Relaxed structures: GaBNAs

In GaBNAs, every Ga atom was replaced by Al or In. Each began in the structure of GaBNAs, and the atoms and the lattice relaxed within its symmetry.

GaBNAs (Pmm2), unstable to distortion according to a learned potential, relaxed in PBEsol (Quantum ESPRESSO):
{"group": "Pmm2", "cell": {"a": 2.585, "b": 3.485, "c": 5.946}, "sites": [["As", "1c", 0.5, 0, 0.3454], ["B", "1d", 0.5, 0.5, 0.5666], ["Ga", "1a", 0, 0, 0.8929], ["N", "1b", 0, 0.5, 0.6951]]}

InBNAs (Pmm2), unstable to distortion according to a learned potential, relaxed in PBEsol (Quantum ESPRESSO):
{"group": "Pmm2", "cell": {"a": 2.625, "b": 3.084, "c": 7.775}, "sites": [["As", "1c", 0.5, 0, 0.3609], ["B", "1d", 0.5, 0.5, 0.5814], ["In", "1a", 0, 0, 0.8908], ["N", "1b", 0, 0.5, 0.667]]}

AlBNAs (Pmm2), held on the lattice of GaBNAs, relaxed in PBEsol (Quantum ESPRESSO):
{"group": "Pmm2", "cell": {"a": 2.585, "b": 3.485, "c": 5.947}, "sites": [["Al", "1a", 0, 0, 0.8804], ["As", "1c", 0.5, 0, 0.3436], ["B", "1d", 0.5, 0.5, 0.5711], ["N", "1b", 0, 0.5, 0.7049]]}
